Relaxed structures: MgGaAs

Films of MgGaAs with (100) faces were cut to different thicknesses. Each has the bulk's composition, and bare surfaces. Indices refer to the conventional cell of the ordered crystal (C2). The in-plane lattice was held at the bulk's, and all atoms relaxed.

MgGaAs (C2), relaxed in PBEsol:
{"group": "C2", "cell": {"a": 7.806, "b": 4.561, "c": 7.902, "beta": 108.51}, "sites": [["As", "4c", 0.0843, 0.9976, 0.7844], ["Ga", "4c", 0.1938, 0.073, 0.5143], ["Mg", "4c", 0.2361, 0.0003, 0.1509]]}

MgGaAs (C2), relaxed in r2SCAN+rVV10:
{"group": "C2", "cell": {"a": 7.826, "b": 4.533, "c": 7.907, "beta": 108.51}, "sites": [["As", "4c", 0.0861, 0.0015, 0.7851], ["Ga", "4c", 0.1927, 0.0659, 0.5134], ["Mg", "4c", 0.233, 0.0035, 0.1502]]}

The (100) surface of MgGaAs (C2), 3.7 Å film, relaxed in HSE06:
6
Lattice="7.9788 0 0 0 4.5616 0 0 0 15.4536" pbc="T T F"
As 1.882 0.108 6.372
Ga 4.055 0.108 7.377
Mg 1.628 2.389 7.498
Mg 7.602 0.108 7.956
Ga 5.175 2.389 8.076
As 7.348 2.389 9.081

The (100) surface of MgGaAs (C2), 3.7 Å film, relaxed in PBEsol:
6
Lattice="7.9029 0 0 0 4.5611 0 0 0 15.4536" pbc="T T F"
As 1.863 0.108 6.389
Ga 4.038 0.108 7.378
Mg 1.688 2.388 7.569
Mg 7.454 0.108 7.885
Ga 5.104 2.388 8.076
As 7.279 2.388 9.065

The (100) surface of MgGaAs (C2), 3.7 Å film, relaxed in r2SCAN:
6
Lattice="7.9375 0 0 0 4.5441 0 0 0 15.4536" pbc="T T F"
As 1.879 0.107 6.404
Ga 4.048 0.107 7.391
Mg 1.674 2.379 7.555
Mg 7.508 0.107 7.898
Ga 5.134 2.379 8.062
As 7.303 2.379 9.049

The (100) surface of MgGaAs (C2), 7.4 Å film, relaxed in HSE06:
12
Lattice="7.9788 0 0 0 4.5616 0 0 0 19.1543" pbc="T T F"
As 1.789 0.062 6.422
Ga 4.04 0.261 7.383
Mg 1.836 2.348 7.66
Ga 4.965 2.537 7.965
Mg 7.724 0.008 8.063
As 7.224 2.274 9.129
As 3.257 2.274 10.025
Mg 2.757 0.008 11.091
Ga 5.516 2.537 11.19
Mg 0.666 2.348 11.494
Ga 6.441 0.261 11.771
As 0.713 0.062 12.733

The (100) surface of MgGaAs (C2), 7.4 Å film, relaxed in PBEsol:
12
Lattice="7.9029 0 0 0 4.5611 0 0 0 19.1543" pbc="T T F"
As 1.742 0.1 6.414
Ga 3.95 0.138 7.483
Mg 1.775 2.382 7.663
Mg 7.552 0.087 8.032
Ga 4.931 2.418 7.954
As 7.172 2.363 9.166
As 3.209 2.363 9.988
Mg 2.829 0.087 11.122
Ga 5.45 2.418 11.2
Mg 0.703 2.382 11.492
Ga 6.431 0.138 11.671
As 0.736 0.1 12.741

The (100) surface of MgGaAs (C2), 7.4 Å film, relaxed in r2SCAN:
12
Lattice="7.9375 0 0 0 4.5441 0 0 0 19.1543" pbc="T T F"
As 1.736 0.06 6.451
Ga 3.99 0.26 7.358
Mg 1.772 2.337 7.709
Ga 4.903 2.526 7.941
Mg 7.559 0.01 8.007
As 7.159 2.267 9.128
As 3.267 2.267 10.026
Mg 2.868 0.01 11.147
Ga 5.523 2.526 11.213
Mg 0.718 2.337 11.446
Ga 6.437 0.26 11.796
As 0.753 0.06 12.703

The (100) surface of MgGaAs (C2), 11.1 Å film, relaxed in HSE06:
18
Lattice="7.9788 0 0 0 4.5616 0 0 0 22.8549" pbc="T T F"
As 1.908 0.093 6.359
Ga 4.092 0.21 7.441
Mg 1.979 2.382 7.613
Mg 7.873 0.075 7.998
Ga 5.007 2.483 8.003
As 7.325 2.353 9.015
As 3.192 2.212 10.112
Ga 5.592 2.616 10.992
Mg 0.661 2.231 11.385
Mg 3.092 4.512 11.47
Ga 6.14 0.335 11.862
As 0.561 4.493 12.743
As 4.407 0.072 13.84
Ga 6.725 0.203 14.852
Mg 3.859 2.356 14.857
Mg 1.775 0.101 15.242
Ga 7.64 2.491 15.414
As 1.845 2.374 16.496

The (100) surface of MgGaAs (C2), 11.1 Å film, relaxed in PBEsol:
18
Lattice="7.9029 0 0 0 4.5611 0 0 0 22.8549" pbc="T T F"
As 1.88 0.109 6.368
Ga 4.008 0.271 7.553
Mg 1.919 2.403 7.626
Mg 7.72 0.098 7.975
Ga 4.952 2.544 8.037
As 7.262 2.372 9.047
As 3.145 2.165 10.089
Ga 5.526 2.507 11.015
Mg 0.638 2.183 11.414
Mg 3.079 4.464 11.441
Ga 6.094 0.227 11.84
As 0.572 4.445 12.766
As 4.358 0.091 13.808
Ga 6.668 0.264 14.818
Mg 3.901 2.378 14.88
Mg 1.798 0.123 15.229
Ga 7.612 2.552 15.302
As 1.838 2.39 16.487

The (100) surface of MgGaAs (C2), 14.8 Å film, relaxed in HSE06:
24
Lattice="7.9788 0 0 0 4.5616 0 0 0 26.5556" pbc="T T F"
As 1.901 0.097 6.349
Ga 4.082 0.243 7.436
Mg 1.967 2.387 7.603
Mg 7.862 0.077 7.983
Ga 4.994 2.517 7.995
As 7.316 2.353 9
As 3.214 2.198 10.098
Ga 5.597 2.583 10.996
Mg 0.714 2.278 11.323
Mg 3.156 4.51 11.49
Ga 6.133 0.304 11.848
As 0.594 4.555 12.64
As 4.41 4.555 13.915
Ga 6.85 0.304 14.707
Mg 1.848 4.51 15.066
Mg 4.291 2.278 15.233
Ga 7.386 2.583 15.56
As 1.79 2.198 16.458
As 5.667 2.353 17.556
Mg 5.121 0.077 18.573
Ga 0.01 2.517 18.561
Mg 3.037 2.387 18.953
Ga 0.922 0.243 19.119
As 3.103 0.097 20.206

The (100) surface of MgGaAs (C2), 14.8 Å film, relaxed in PBEsol:
24
Lattice="7.9029 0 0 0 4.5611 0 0 0 26.5556" pbc="T T F"
As 1.877 0.12 6.369
Ga 4.006 0.275 7.552
Mg 1.916 2.413 7.629
Mg 7.719 0.101 7.975
Ga 4.949 2.549 8.028
As 7.259 2.374 9.042
As 3.181 2.176 10.084
Ga 5.543 2.533 11.022
Mg 0.705 2.27 11.36
Mg 3.146 4.486 11.467
Ga 6.088 0.253 11.848
As 0.607 4.549 12.661
As 4.349 4.549 13.894
Ga 6.772 0.253 14.708
Mg 1.81 4.486 15.089
Mg 4.252 2.27 15.196
Ga 7.316 2.533 15.534
As 1.776 2.176 16.471
As 5.601 2.374 17.513
Ga 0.007 2.549 18.528
Mg 5.141 0.101 18.581
Mg 3.04 2.413 18.926
Ga 0.95 0.275 19.004
As 3.08 0.12 20.186

The (100) surface of MgGaAs (C2), 14.8 Å film, relaxed in r2SCAN:
24
Lattice="7.9375 0 0 0 4.5441 0 0 0 26.5556" pbc="T T F"
As 1.85 0.097 6.364
Ga 4.027 0.236 7.419
Mg 1.913 2.379 7.633
Mg 7.711 0.077 7.92
Ga 4.924 2.503 7.99
As 7.249 2.345 8.988
As 3.19 2.204 10.108
Ga 5.569 2.555 10.998
Mg 0.694 2.278 11.303
Mg 3.151 4.502 11.5
Ga 6.091 0.284 11.857
As 0.592 0.005 12.627
As 4.386 0.005 13.928
Ga 6.825 0.284 14.699
Mg 1.827 4.502 15.055
Mg 4.284 2.278 15.253
Ga 7.347 2.555 15.558
As 1.788 2.204 16.448
As 5.667 2.345 17.567
Mg 5.205 0.077 18.636
Ga 0.054 2.503 18.566
Mg 3.065 2.379 18.922
Ga 0.951 0.236 19.136
As 3.129 0.097 20.191

The (100) surface of MgGaAs (C2), 14.8 Å film, relaxed in r2SCAN+rVV10:
24
Lattice="7.9092 0 0 0 4.5336 0 0 0 26.5556" pbc="T T F"
As 1.835 0.098 6.385
Ga 4.006 0.245 7.444
Mg 1.888 2.375 7.659
Mg 7.649 0.075 7.919
Ga 4.906 2.506 8.008
As 7.224 2.336 9.009
As 3.178 2.192 10.114
Ga 5.548 2.555 11.009
Mg 0.694 2.266 11.314
Mg 3.14 4.486 11.503
Ga 6.071 0.289 11.861
As 0.592 4.531 12.633
As 4.368 4.531 13.922
Ga 6.799 0.289 14.694
Mg 1.82 4.486 15.052
Mg 4.267 2.266 15.242
Ga 7.321 2.555 15.547
As 1.782 2.192 16.441
As 5.646 2.336 17.546
Ga 0.055 2.506 18.547
Mg 5.221 0.075 18.637
Mg 3.072 2.375 18.897
Ga 0.955 0.245 19.111
As 3.125 0.098 20.171
